Trigonal MoIrCuAl5 from first principles

This crystal was derived from TaIrCuAl5 (P3m1; itself made from IrAl3 by substitution) by replacing Ta by Mo.

How was it computed?
We optimised the atoms and lattice with plane-wave r2SCAN in VASP, keeping the symmetry. We then ran the hybrid HSE06 (VASP) on the result. For comparison we relaxed it with PBEsol (GPAW) and the machine-learned potential PET-OMat-S.

Computing times, on virtual CPUs of a shared Intel Xeon server
Method | k-points | One run
r2SCAN (VASP) | 10×10×4 | not given
r2SCAN (GPAW) | 10×10×4 | 1.9 min on 6 CPUs
PBEsol (GPAW) | 10×10×4 | 1.7 min on 2 CPUs
MS2 (VASP) | 10×10×4 | not given
TM (VASP) | 10×10×4 | not given
HSE06 (VASP) | 8×8×4 | not given
PET-OMat-S | n/a | under 1 s on 1 CPU
One run is the wall time to compute the 8-atom cell from scratch, at fixed geometry with those k-points, plus any analysis of its bands, orbitals and charges, which differs between methods. HSE06 (VASP) takes its exact exchange from every second k-point along each axis.

HSE06 tends to make a metal's bands too wide and its moments too large, so a GGA is often nearer to measurement. The density of states is a broadened average over interpolated bands, and can be 20% or more from the value at the Fermi level itself.

Where are the atoms?
The crystal is trigonal (P3m1). Its primitive cell in fractional coordinates:
a, b, c = 4.201, 4.201, 7.911 Å; α, β, γ = 90°, 90°, 120°
Al 0 0 0.2997
Al 0 0 0.6878
Al 0.6667 0.3333 0.0907
Al 0.6667 0.3333 0.4437
Al 0.3333 0.6667 0.9071
Cu 0.6667 0.3333 0.7757
Mo 0.3333 0.6667 0.5704
Ir 0.3333 0.6667 0.2249

What does the calculation predict?
Property | Method and value
Formation energy (eV/atom) | r2SCAN gives −0.390, PBEsol gives −0.321, PET-OMat-S gives −0.336
Volume per atom (Å³) | r2SCAN gives 15.12, PBEsol gives 15.12, PET-OMat-S gives 15.44
Bulk modulus (GPa) | PET-OMat-S gives 133
Density of states at E_F (states/eV per atom) | r2SCAN gives 0.54, HSE06 gives 0.39, PBEsol gives 0.57

It has no band gap in r2SCAN. It has none in HSE06 either.

What is known of its stability?
At 0 K, PET-OMat-S finds it unstable, with imaginary vibration in a supercell of 32 atoms (down to 35i cm⁻¹).